Relaxed structures: SrMoO3

In SrMoO3, a fraction x of the Mo atoms was replaced by W. Every composition used one cell of 10 atoms with 2 of these sites, and the atoms and the lattice relaxed.

SrMoO3 (Imma), relaxed in MS1 (VASP):
{"group": "Imma", "cell": {"a": 5.641, "b": 7.979, "c": 5.642}, "sites": [["Mo", "4a", 0, 0, 0], ["O", "4e", 0, 0.25, 0.9949], ["O", "8g", 0.25, 0.0026, 0.25], ["Sr", "4e", 0, 0.25, 0.5]]}

Sr2MoWO6 (C2/m), relaxed in r2SCAN (VASP):
{"group": "C2/m", "cell": {"a": 9.766, "b": 5.638, "c": 5.64, "beta": 125.27}, "sites": [["Mo", "2d", 0, 0.5, 0.5], ["O", "4i", 0.2469, 0, 0.2575], ["O", "8j", 0.0053, 0.247, 0.7584], ["Sr", "4i", 0.25, 0.5, 0.2499], ["W", "2a", 0, 0, 0]]}
